Relaxed structures: NbRuCo4

In NbRuCo4, one Co atom in 16 was replaced by Al, Cu or Ir. All runs used one cell of 24 atoms, in which the atoms and the lattice relaxed.

NbRuCo4 (F-43m), spin-polarized, relaxed in r2SCAN:
{"group": "F-43m", "cell": {"a": 6.664}, "sites": [["Co", "16e", 0.1249, 0.1249, 0.6249], ["Nb", "4a", 0, 0, 0], ["Ru", "4c", 0.25, 0.25, 0.25]]}

NbRuCo4 (F-43m), spin-polarized, relaxed in HSE06:
{"group": "F-43m", "cell": {"a": 6.726}, "sites": [["Co", "16e", 0.1253, 0.1253, 0.6253], ["Nb", "4a", 0, 0, 0], ["Ru", "4c", 0.25, 0.25, 0.25]]}

Al substituting for Co in NbRuCo4 (F-43m), 1 in 16, spin-polarized, relaxed in r2SCAN:
{"group": "R3m", "cell": {"a": 9.431, "c": 11.621}, "sites": [["Al", "3a", 0, 0, 0.3776], ["Co", "9b", 0.0842, 0.1685, 0.5447], ["Co", "9b", 0.1657, 0.0829, 0.2062], ["Co", "9b", 0.1671, 0.3342, 0.709], ["Co", "18c", 0.0004, 0.2508, 0.8752], ["Nb", "3a", 0, 0, 0.9987], ["Nb", "9b", 0.1689, 0.3378, 0.3327], ["Ru", "3a", 0, 0, 0.75], ["Ru", "9b", 0.1679, 0.3358, 0.0817]]}

Al substituting for Co in NbRuCo4 (F-43m), 1 in 16, spin-polarized, relaxed in PBEsol:
{"group": "R3m", "cell": {"a": 9.346, "c": 11.42}, "sites": [["Al", "3a", 0, 0, 0.6231], ["Co", "9b", 0.0012, 0.5006, 0.624], ["Co", "9b", 0.0837, 0.1673, 0.7932], ["Co", "9b", 0.1675, 0.0838, 0.4556], ["Co", "18c", 0.0837, 0.4162, 0.7917], ["Nb", "3a", 0, 0, 0.0008], ["Nb", "9b", 0.0066, 0.5033, 0.0016], ["Ru", "3a", 0, 0, 0.2501], ["Ru", "9b", 0.0002, 0.5001, 0.2509]]}

Al substituting for Co in NbRuCo4 (F-43m), 1 in 16, spin-polarized, relaxed in HSE06 (doubtful: the cells may differ in a second way, such as a distortion that only some of them made, so their differences needn't come from the stated change):
{"group": "R3m", "cell": {"a": 9.475, "c": 11.915}, "sites": [["Al", "3a", 0, 0, 0.3785], ["Co", "9b", 0.0853, 0.1707, 0.5438], ["Co", "9b", 0.1674, 0.0837, 0.2053], ["Co", "9b", 0.1685, 0.3371, 0.7079], ["Co", "18c", 0.0845, 0.4176, 0.5434], ["Nb", "3a", 0, 0, 0.0011], ["Nb", "9b", 0.1725, 0.3451, 0.3374], ["Ru", "3a", 0, 0, 0.7447], ["Ru", "9b", 0.1718, 0.3435, 0.0774]]}

Cu substituting for Co in NbRuCo4 (F-43m), 1 in 16, spin-polarized, relaxed in r2SCAN:
{"group": "R3m", "cell": {"a": 9.403, "c": 11.627}, "sites": [["Co", "9b", 0.0011, 0.5006, 0.375], ["Co", "9b", 0.0837, 0.1674, 0.5432], ["Co", "9b", 0.1662, 0.0831, 0.2065], ["Co", "18c", 0.0002, 0.2508, 0.8752], ["Cu", "3a", 0, 0, 0.376], ["Nb", "3a", 0, 0, 0.999], ["Nb", "9b", 0.0019, 0.5009, 0.0002], ["Ru", "3a", 0, 0, 0.7497], ["Ru", "9b", 0.0002, 0.5001, 0.7497]]}

Cu substituting for Co in NbRuCo4 (F-43m), 1 in 16, spin-polarized, relaxed in PBEsol:
{"group": "R3m", "cell": {"a": 9.316, "c": 11.45}, "sites": [["Co", "9b", 0.0007, 0.5003, 0.3757], ["Co", "9b", 0.083, 0.166, 0.5434], ["Co", "9b", 0.1667, 0.0834, 0.2063], ["Co", "18c", 0.0007, 0.251, 0.8752], ["Cu", "3a", 0, 0, 0.3757], ["Nb", "3a", 0, 0, 0.9993], ["Nb", "9b", 0.1668, 0.3336, 0.3332], ["Ru", "3a", 0, 0, 0.7502], ["Ru", "9b", 0.0017, 0.5008, 0.7492]]}

Cu substituting for Co in NbRuCo4 (F-43m), 1 in 16, spin-polarized, relaxed in HSE06 (doubtful: the cells may differ in a second way, such as a distortion that only some of them made, so their differences needn't come from the stated change):
{"group": "R3m", "cell": {"a": 9.469, "c": 11.898}, "sites": [["Co", "9b", 0.0102, 0.5051, 0.3738], ["Co", "9b", 0.0831, 0.1662, 0.5437], ["Co", "9b", 0.1662, 0.0831, 0.2056], ["Co", "18c", 0.0828, 0.4148, 0.5422], ["Cu", "3a", 0, 0, 0.3773], ["Nb", "3a", 0, 0, 0.9958], ["Nb", "9b", 0.0148, 0.5074, 0.0022], ["Ru", "3a", 0, 0, 0.7476], ["Ru", "9b", 0.0058, 0.5029, 0.7501]]}

Ir substituting for Co in NbRuCo4 (F-43m), 1 in 16, spin-polarized, relaxed in r2SCAN:
{"group": "R3m", "cell": {"a": 9.443, "c": 11.718}, "sites": [["Co", "9b", 0.0843, 0.1685, 0.5477], ["Co", "9b", 0.1668, 0.3335, 0.7079], ["Co", "9b", 0.1692, 0.0846, 0.203], ["Co", "18c", 0.0838, 0.417, 0.5408], ["Ir", "3a", 0, 0, 0.376], ["Nb", "3a", 0, 0, 0.9987], ["Nb", "9b", 0.0035, 0.5017, 0.9998], ["Ru", "3a", 0, 0, 0.7524], ["Ru", "9b", 0.0046, 0.5023, 0.7508]]}

Ir substituting for Co in NbRuCo4 (F-43m), 1 in 16, spin-polarized, relaxed in PBEsol:
{"group": "R3m", "cell": {"a": 9.339, "c": 11.551}, "sites": [["Co", "9b", 0.0003, 0.5001, 0.3756], ["Co", "9b", 0.0836, 0.1671, 0.5467], ["Co", "9b", 0.1685, 0.0843, 0.2028], ["Co", "18c", 0.0005, 0.2499, 0.8745], ["Ir", "3a", 0, 0, 0.3762], ["Nb", "3a", 0, 0, 0.999], ["Nb", "9b", 0.1673, 0.3347, 0.3334], ["Ru", "3a", 0, 0, 0.7509], ["Ru", "9b", 0.0042, 0.5021, 0.7504]]}

Ir substituting for Co in NbRuCo4 (F-43m), 1 in 16, spin-polarized, relaxed in HSE06:
{"group": "R3m", "cell": {"a": 9.582, "c": 11.8}, "sites": [["Co", "9b", 0.0868, 0.1736, 0.5483], ["Co", "9b", 0.1662, 0.0831, 0.2006], ["Co", "9b", 0.1668, 0.3336, 0.7069], ["Co", "18c", 0.0019, 0.2494, 0.8755], ["Ir", "3a", 0, 0, 0.375], ["Nb", "3a", 0, 0, 0.9975], ["Nb", "9b", 0.0029, 0.5014, 0.0002], ["Ru", "3a", 0, 0, 0.7575], ["Ru", "9b", 0.0053, 0.5027, 0.7497]]}
